Relaxed structures: CdInGaO4

In CdInGaO4, every Cd atom was replaced by Mg or Zn. Each began in the structure of CdInGaO4, and the atoms and the lattice relaxed within its symmetry.

MgInGaO4 (R3m), held on the lattice of CdInGaO4, relaxed in PBEsol:
{"group": "R3m", "cell": {"a": 3.378, "c": 27.044}, "sites": [["Ga", "3a", 0, 0, 0.2129], ["In", "3a", 0, 0, 0.9966], ["Mg", "3a", 0, 0, 0.7835], ["O", "3a", 0, 0, 0.1375], ["O", "3a", 0, 0, 0.2878], ["O", "3a", 0, 0, 0.7046], ["O", "3a", 0, 0, 0.8771]]}
